Crystal record: InGaNSb (P3m1)

This crystal was modelled from InGaNAs (P3m1; itself made from InN by substitution) by replacing As by Sb.

The geometry is from PBEsol (Quantum ESPRESSO, 50 Ry cutoff) under symmetry constraints. Values from the machine-learned potential MACE-MPA-0 and revPBE (our DFT code) follow a separate relaxation.

Computing times, on virtual CPUs of a shared Intel Xeon (Granite Rapids) server
Method | k-points | One run
PBEsol (Quantum ESPRESSO) | 13×13×7 | not given
revPBE (our DFT code) | 13×13×7 | 26 s on 1 CPU
r2SCAN+D3(BJ)+SOC (our DFT code) | 13×13×7 | 3.9 min on 2 CPUs
HSE06 (our DFT code) | 7×7×4 | 3.6 min on 1 CPU
MACE-MPA-0 | n/a | under 1 s on 1 CPU
One run is the wall time to compute the 4-atom cell from scratch, at fixed geometry with those k-points, plus any analysis of its bands, orbitals and charges, which differs between methods.

The density of states is a broadened average over interpolated bands, and can be 20% or more from the value at the Fermi level itself. The Fermi velocity is from interpolated bands, which at times puts it 10 to 20% too low.

Property | Method and value
Formation energy (eV/atom) | PBEsol gives 0.099, MACE-MPA-0 gives 0.074, revPBE gives 0.202
Volume per atom (Å³) | PBEsol gives 21.31, MACE-MPA-0 gives 22.45, revPBE gives 22.95
Bulk modulus (GPa) | MACE-MPA-0 gives 55
Density of states at E_F (states/eV per atom) | PBEsol gives 0.21, revPBE gives 0.23
Mean Fermi velocity (10⁵ m/s) | PBEsol gives 4.9, revPBE gives 4.4

It has no band gap in PBEsol. Local-orbital PBEsol in the program CP2K has no result, as it failed a test of convergence.

At 0 K, MACE-MPA-0 finds no imaginary vibration in a supercell of 32 atoms. In PBEsol it is unstable against its elements.

The crystal is trigonal (P3m1). Its primitive cell in fractional coordinates:
a, b, c = 3.857, 3.857, 6.615 Å; α, β, γ = 90°, 90°, 120°
N 0.6667 0.3333 0.3653
Ga 0.6667 0.3333 0.073
Sb 0 0 0.8784
In 0 0 0.4433